Relaxed structures: HgZn2SeTe2

One point defect at a time was put into HgZn2SeTe2: Se vacancy (site 1 of 2); Te vacancy (site 1 of 4); Hg interstitial. The perfect cell has 24 atoms. Its lattice was held, and the atoms relaxed.

HgZn2SeTe2 (P1), relaxed in r2SCAN (our DFT code):
24
Lattice="0 -8.6462 0 2.5338 -4.3231 -7.0917 8.7325 -2.1615 7.0437" pbc="T T T"
Zn 3.884 -10.808 -5.27
Zn 3.884 -6.485 -5.27
Se 3.906 -10.806 -2.767
Se 3.906 -6.483 -2.767
Te 7.494 -12.971 -2.564
Te 7.494 -8.648 -2.564
Zn 6.178 -10.809 -1.869
Zn 6.178 -6.486 -1.869
Hg 2.57 -8.643 -1.779
Hg 2.57 -4.32 -1.779
Te 6.328 -10.806 0.74
Te 6.328 -6.483 0.74
Te 10.095 -12.97 0.892
Te 10.095 -8.647 0.892
Se 2.344 -8.647 0.953
Se 2.344 -4.324 0.953
Zn 8.786 -10.808 1.691
Zn 8.786 -6.485 1.691
Hg 4.894 -8.644 1.753
Hg 4.894 -4.32 1.753
Te 8.643 -10.809 4.345
Te 8.643 -6.486 4.345
Zn 7.477 -8.648 5.336
Zn 7.477 -4.325 5.336

HgZn2SeTe2 (P1), relaxed in PBEsol (our DFT code):
24
Lattice="0 -8.5812 0 2.5074 -4.2906 -7.0335 8.6694 -2.1453 6.9958" pbc="T T T"
Zn 3.853 -10.728 -5.225
Zn 3.853 -6.437 -5.225
Se 3.857 -10.725 -2.74
Se 3.857 -6.434 -2.74
Te 7.432 -12.874 -2.536
Te 7.432 -8.583 -2.536
Zn 6.114 -10.729 -1.854
Zn 6.114 -6.438 -1.854
Hg 2.555 -8.577 -1.755
Hg 2.555 -4.287 -1.755
Te 6.281 -10.723 0.737
Te 6.281 -6.433 0.737
Te 10.018 -12.873 0.892
Se 2.332 -8.583 0.945
Te 10.018 -8.582 0.892
Se 2.332 -4.293 0.945
Zn 8.722 -10.727 1.689
Hg 4.854 -8.576 1.745
Zn 8.722 -6.437 1.689
Hg 4.854 -4.286 1.745
Te 8.58 -10.728 4.319
Te 8.58 -6.438 4.319
Zn 7.425 -8.583 5.297
Zn 7.425 -4.292 5.297

HgZn2SeTe2 (P1), relaxed in r2SCAN+D3(BJ)-ATM (our DFT code):
24
Lattice="0 -8.6057 0 2.5227 -4.3028 -7.0599 8.6927 -2.1514 7.0115" pbc="T T T"
Zn 3.867 -10.758 -5.247
Zn 3.867 -6.456 -5.247
Se 3.887 -10.755 -2.756
Se 3.887 -6.453 -2.756
Te 7.463 -12.911 -2.55
Te 7.463 -8.608 -2.55
Zn 6.15 -10.759 -1.862
Zn 6.15 -6.456 -1.862
Hg 2.56 -8.602 -1.77
Hg 2.56 -4.299 -1.77
Te 6.298 -10.755 0.736
Te 6.298 -6.452 0.736
Te 10.05 -12.909 0.889
Se 2.33 -8.607 0.947
Te 10.05 -8.607 0.889
Se 2.33 -4.304 0.947
Zn 8.746 -10.758 1.683
Hg 4.868 -8.602 1.746
Zn 8.746 -6.455 1.683
Hg 4.868 -4.299 1.746
Te 8.604 -10.759 4.324
Te 8.604 -6.456 4.324
Zn 7.447 -8.607 5.313
Zn 7.447 -4.304 5.313

HgZn2SeTe2 (P1), relaxed in LDA (CP2K):
24
Lattice="0 -8.5216 0 2.4917 -4.2608 -6.9851 8.6092 -2.1304 6.9455" pbc="T T T"
Zn 3.822 -10.654 -5.189
Zn 3.822 -6.393 -5.189
Se 3.838 -10.651 -2.723
Se 3.838 -6.39 -2.723
Te 7.385 -12.785 -2.521
Te 7.385 -8.524 -2.521
Zn 6.08 -10.654 -1.841
Zn 6.08 -6.394 -1.841
Hg 2.555 -8.519 -1.739
Hg 2.555 -4.258 -1.739
Te 6.237 -10.648 0.731
Te 6.237 -6.387 0.731
Te 9.947 -12.783 0.885
Se 2.303 -8.524 0.936
Te 9.947 -8.522 0.885
Se 2.303 -4.263 0.936
Zn 8.66 -10.652 1.68
Hg 4.803 -8.516 1.722
Zn 8.66 -6.392 1.68
Hg 4.803 -4.255 1.722
Te 8.526 -10.654 4.29
Te 8.526 -6.393 4.29
Zn 7.377 -8.523 5.259
Zn 7.377 -4.263 5.259

A neutral Se vacancy (site 1 of 2) in HgZn2SeTe2 (P1), 24-atom cell, relaxed in r2SCAN (our DFT code):
23
Lattice="0 -8.6462 0 2.5338 -4.3231 -7.0917 8.7325 -2.1615 7.0437" pbc="T T T"
Zn 3.763 -10.84 -5.687
Zn 3.698 -6.885 -5.08
Hg 3.878 -11.002 -2.748
Se 3.891 -6.35 -2.722
Te 7.462 -13.123 -2.601
Te 7.506 -8.772 -2.537
Zn 6.125 -6.648 -1.838
Zn 6.517 -10.953 -1.603
Hg 2.349 -8.087 -1.626
Te 6.329 -6.557 0.771
Se 2.226 -4.416 0.849
Te 9.922 -13.092 0.91
Te 6.161 -10.954 0.92
Te 9.994 -8.762 0.946
Se 2.202 -8.728 0.992
Hg 4.759 -8.623 1.675
Zn 8.691 -10.897 1.763
Hg 4.644 -4.584 1.773
Zn 8.726 -6.628 1.926
Te 8.568 -10.942 4.415
Te 8.897 -6.618 4.516
Zn 7.463 -8.656 5.3
Zn 7.532 -4.586 5.372

A neutral Se vacancy (site 1 of 2) in HgZn2SeTe2 (P1), 24-atom cell, relaxed in PBEsol (our DFT code):
23
Lattice="0 -8.5812 0 2.5074 -4.2906 -7.0335 8.6694 -2.1453 6.9958" pbc="T T T"
Zn 3.727 -10.754 -5.532
Zn 3.684 -6.763 -5.064
Hg 3.865 -11.412 -2.771
Se 3.861 -6.227 -2.695
Te 7.443 -13.035 -2.572
Te 7.427 -8.721 -2.506
Zn 6.087 -6.593 -1.815
Zn 6.377 -10.899 -1.637
Hg 2.294 -7.937 -1.596
Te 6.265 -6.479 0.779
Se 2.189 -4.378 0.847
Te 9.847 -12.981 0.919
Te 6.114 -10.864 0.897
Te 9.912 -8.664 0.942
Se 2.197 -8.663 0.981
Zn 8.627 -10.794 1.74
Hg 4.739 -8.561 1.675
Hg 4.597 -4.499 1.768
Zn 8.64 -6.556 1.919
Te 8.496 -10.833 4.377
Te 8.883 -6.527 4.497
Zn 7.448 -8.555 5.28
Zn 7.465 -4.53 5.332

A neutral Se vacancy (site 1 of 2) in HgZn2SeTe2 (P1), 24-atom cell, relaxed in r2SCAN+D3(BJ)-ATM (our DFT code):
23
Lattice="0 -8.6057 0 2.5227 -4.3028 -7.0599 8.6927 -2.1514 7.0115" pbc="T T T"
Zn 3.749 -10.787 -5.645
Zn 3.699 -6.817 -5.073
Hg 3.808 -10.997 -2.707
Se 3.874 -6.303 -2.707
Te 7.44 -13.055 -2.591
Te 7.467 -8.735 -2.523
Zn 6.104 -6.608 -1.834
Zn 6.453 -10.905 -1.608
Hg 2.348 -8.061 -1.631
Te 6.306 -6.522 0.768
Se 2.211 -4.389 0.831
Te 9.879 -13.031 0.908
Te 6.131 -10.911 0.913
Te 9.951 -8.717 0.939
Se 2.193 -8.696 0.99
Zn 8.651 -10.843 1.748
Hg 4.746 -8.588 1.664
Hg 4.612 -4.568 1.77
Zn 8.688 -6.597 1.921
Te 8.528 -10.893 4.391
Te 8.887 -6.58 4.502
Zn 7.444 -8.609 5.279
Zn 7.497 -4.568 5.346

A neutral Se vacancy (site 1 of 2) in HgZn2SeTe2 (P1), 24-atom cell, relaxed in LDA (CP2K):
23
Lattice="0 -8.5216 0 2.4917 -4.2608 -6.9851 8.6092 -2.1304 6.9455" pbc="T T T"
Zn 3.688 -10.714 -5.565
Zn 3.661 -6.752 -5.014
Hg 3.976 -10.316 -2.844
Se 3.793 -6.287 -2.65
Te 7.34 -12.935 -2.532
Te 7.415 -8.631 -2.514
Zn 6.017 -6.56 -1.804
Zn 6.379 -10.768 -1.604
Hg 2.346 -8.119 -1.593
Te 6.223 -6.493 0.774
Se 2.164 -4.369 0.799
Te 9.757 -12.94 0.918
Te 6.068 -10.818 0.9
Te 9.842 -8.652 0.943
Se 2.154 -8.661 1.011
Zn 8.562 -10.763 1.744
Hg 4.68 -8.547 1.683
Hg 4.554 -4.522 1.722
Zn 8.577 -6.565 1.927
Te 8.425 -10.807 4.359
Te 8.816 -6.555 4.488
Zn 7.358 -8.544 5.246
Zn 7.437 -4.55 5.303

A neutral Te vacancy (site 1 of 4) in HgZn2SeTe2 (P1), 24-atom cell, relaxed in r2SCAN (our DFT code):
23
Lattice="0 -8.6462 0 2.5338 -4.3231 -7.0917 8.7325 -2.1615 7.0437" pbc="T T T"
Zn 3.949 -10.881 -5.433
Zn 3.942 -6.399 -5.442
Se 3.864 -10.796 -2.895
Te 7.533 -8.64 -2.929
Se 3.862 -6.495 -2.901
Hg 7.447 -12.967 -2.36
Zn 5.998 -10.432 -1.826
Zn 5.987 -6.856 -1.828
Hg 2.574 -4.327 -1.828
Hg 2.507 -8.653 -1.646
Te 10.074 -12.978 0.74
Te 6.2 -10.521 0.726
Te 10.118 -8.641 0.737
Te 6.18 -6.783 0.722
Se 2.36 -4.324 0.85
Se 2.568 -8.637 0.98
Hg 5.083 -4.326 1.171
Zn 8.715 -10.787 1.409
Zn 8.688 -6.511 1.407
Te 8.665 -10.847 4.138
Te 8.64 -6.447 4.128
Zn 7.427 -4.32 5.211
Zn 7.858 -8.647 5.255

A neutral Te vacancy (site 1 of 4) in HgZn2SeTe2 (P1), 24-atom cell, relaxed in PBEsol (our DFT code):
23
Lattice="0 -8.5812 0 2.5074 -4.2906 -7.0335 8.6694 -2.1453 6.9958" pbc="T T T"
Zn 3.947 -10.812 -5.424
Zn 3.918 -6.336 -5.444
Se 3.824 -10.717 -2.904
Te 7.481 -8.575 -2.919
Se 3.832 -6.439 -2.915
Zn 5.966 -10.386 -1.852
Zn 5.963 -6.765 -1.853
Hg 2.545 -4.298 -1.862
Hg 7.358 -12.868 -1.768
Hg 2.506 -8.568 -1.707
Te 6.142 -10.428 0.704
Te 10.042 -8.577 0.726
Te 6.117 -6.752 0.702
Te 10.004 -12.886 0.76
Se 2.347 -4.291 0.803
Se 2.598 -8.574 0.913
Hg 5.024 -4.295 1.2
Zn 8.646 -10.706 1.407
Zn 8.613 -6.468 1.403
Te 8.594 -10.757 4.102
Te 8.562 -6.413 4.093
Zn 7.706 -8.587 5.206
Zn 7.388 -4.288 5.157

A neutral Te vacancy (site 1 of 4) in HgZn2SeTe2 (P1), 24-atom cell, relaxed in r2SCAN+D3(BJ)-ATM (our DFT code):
23
Lattice="0 -8.6057 0 2.5227 -4.3028 -7.0599 8.6927 -2.1514 7.0115" pbc="T T T"
Zn 3.929 -10.832 -5.407
Zn 3.93 -6.367 -5.416
Se 3.845 -10.746 -2.88
Te 7.503 -8.598 -2.921
Se 3.845 -6.462 -2.886
Hg 7.412 -12.907 -2.415
Zn 5.978 -10.387 -1.816
Zn 5.967 -6.817 -1.817
Hg 2.555 -4.306 -1.817
Hg 2.506 -8.608 -1.631
Te 10.024 -12.921 0.738
Te 6.165 -10.459 0.733
Te 10.077 -8.6 0.739
Te 6.139 -6.766 0.73
Se 2.345 -4.304 0.851
Se 2.576 -8.595 0.99
Hg 5.062 -4.306 1.157
Zn 8.675 -10.737 1.407
Zn 8.641 -6.483 1.401
Te 8.633 -10.798 4.123
Te 8.596 -6.418 4.109
Zn 7.804 -8.609 5.227
Zn 7.396 -4.299 5.191

A neutral Te vacancy (site 1 of 4) in HgZn2SeTe2 (P1), 24-atom cell, relaxed in LDA (CP2K):
23
Lattice="0 -8.5216 0 2.4917 -4.2608 -6.9851 8.6092 -2.1304 6.9455" pbc="T T T"
Zn 3.917 -10.743 -5.397
Zn 3.889 -6.286 -5.415
Se 3.805 -10.645 -2.893
Te 7.436 -8.515 -2.897
Se 3.821 -6.389 -2.906
Zn 5.949 -10.347 -1.86
Zn 5.953 -6.681 -1.861
Hg 2.539 -4.27 -1.859
Hg 7.291 -12.78 -1.691
Hg 2.525 -8.502 -1.707
Te 6.099 -10.356 0.687
Te 9.971 -8.516 0.718
Te 6.07 -6.705 0.684
Te 9.929 -12.798 0.758
Se 2.314 -4.26 0.79
Se 2.596 -8.514 0.906
Hg 4.955 -4.265 1.209
Zn 8.587 -10.63 1.413
Zn 8.548 -6.425 1.403
Te 8.54 -10.675 4.082
Te 8.497 -6.381 4.068
Zn 7.35 -4.26 5.113
Zn 7.597 -8.532 5.164

A neutral Hg interstitial in HgZn2SeTe2 (P1), 24-atom cell, relaxed in r2SCAN (our DFT code):
25
Lattice="0 -8.6462 0 2.5338 -4.3231 -7.0917 8.7325 -2.1615 7.0437" pbc="T T T"
Zn 3.836 -11.162 -5.378
Zn 3.972 -6.537 -5.197
Se 4.057 -11.023 -2.885
Se 4.04 -6.437 -2.806
Te 7.536 -8.756 -2.621
Te 7.627 -13.115 -2.53
Hg 2.797 -8.772 -2.511
Zn 6.326 -10.945 -1.892
Zn 6.253 -6.622 -1.898
Hg 2.378 -3.835 -1.47
Hg 1.679 -6.593 -0.937
Te 6.323 -10.817 0.688
Te 6.296 -6.643 0.716
Te 10.01 -13.083 0.913
Se 2.392 -8.922 0.873
Te 10.137 -8.737 0.913
Se 2.408 -4.315 1.152
Zn 8.75 -10.871 1.613
Zn 8.738 -6.617 1.642
Hg 5.039 -4.383 1.684
Hg 4.8 -8.73 1.826
Te 8.669 -10.976 4.248
Te 8.608 -6.481 4.289
Zn 7.643 -8.74 5.342
Zn 7.449 -4.398 5.374

A neutral Hg interstitial in HgZn2SeTe2 (P1), 24-atom cell, relaxed in PBEsol (our DFT code):
25
Lattice="0 -8.5812 0 2.5074 -4.2906 -7.0335 8.6694 -2.1453 6.9958" pbc="T T T"
Zn 3.865 -10.96 -5.31
Zn 3.951 -6.5 -5.172
Se 4.041 -10.901 -2.847
Se 3.964 -6.394 -2.774
Te 7.474 -8.659 -2.574
Te 7.536 -12.999 -2.542
Hg 2.728 -8.749 -2.296
Zn 6.286 -10.838 -1.87
Zn 6.175 -6.539 -1.876
Hg 2.485 -4.008 -1.621
Hg 1.522 -6.574 -0.933
Te 6.291 -10.764 0.696
Te 6.27 -6.564 0.713
Te 9.95 -12.976 0.936
Se 2.386 -8.817 0.863
Te 10.076 -8.666 0.923
Se 2.399 -4.306 1.084
Zn 8.701 -10.781 1.615
Zn 8.686 -6.565 1.648
Hg 4.972 -4.359 1.702
Hg 4.812 -8.667 1.755
Te 8.571 -10.889 4.228
Te 8.538 -6.44 4.265
Zn 7.514 -8.669 5.307
Zn 7.403 -4.365 5.351

A neutral Hg interstitial in HgZn2SeTe2 (P1), 24-atom cell, relaxed in r2SCAN+D3(BJ)-ATM (our DFT code):
25
Lattice="0 -8.6057 0 2.5227 -4.3028 -7.0599 8.6927 -2.1514 7.0115" pbc="T T T"
Zn 3.823 -11.11 -5.373
Zn 3.943 -6.509 -5.172
Se 4.048 -10.983 -2.885
Se 4.021 -6.388 -2.789
Te 7.505 -8.713 -2.611
Te 7.599 -13.056 -2.514
Hg 2.801 -8.734 -2.505
Zn 6.301 -10.894 -1.888
Zn 6.226 -6.591 -1.886
Hg 2.372 -3.794 -1.443
Hg 1.675 -6.553 -0.948
Te 6.289 -10.756 0.682
Te 6.263 -6.621 0.717
Se 2.372 -8.896 0.838
Te 9.961 -13.025 0.907
Te 10.088 -8.7 0.917
Se 2.394 -4.306 1.163
Zn 8.704 -10.826 1.607
Zn 8.696 -6.587 1.64
Hg 5.025 -4.361 1.672
Hg 4.752 -8.689 1.826
Te 8.636 -10.928 4.232
Te 8.573 -6.445 4.274
Zn 7.617 -8.699 5.317
Zn 7.416 -4.373 5.358

A neutral Hg interstitial in HgZn2SeTe2 (P1), 24-atom cell, relaxed in LDA (CP2K):
25
Lattice="0 -8.5216 0 2.4917 -4.2608 -6.9851 8.6092 -2.1304 6.9455" pbc="T T T"
Zn 3.855 -10.75 -5.296
Zn 3.899 -6.48 -5.144
Se 4.02 -10.758 -2.856
Se 3.919 -6.448 -2.757
Te 7.472 -12.894 -2.574
Te 7.418 -8.591 -2.529
Zn 6.232 -10.762 -1.869
Hg 2.681 -8.783 -1.881
Zn 6.127 -6.461 -1.884
Hg 2.618 -4.124 -1.8
Hg 1.421 -6.482 -0.936
Te 6.27 -10.732 0.681
Te 6.232 -6.478 0.683
Te 9.876 -12.878 0.93
Se 2.365 -8.728 0.934
Te 10.002 -8.6 0.906
Se 2.392 -4.24 0.978
Zn 8.658 -10.698 1.628
Zn 8.623 -6.518 1.632
Hg 4.842 -8.613 1.674
Hg 4.891 -4.33 1.726
Te 8.514 -10.818 4.215
Te 8.488 -6.398 4.221
Zn 7.422 -8.614 5.253
Zn 7.36 -4.339 5.3
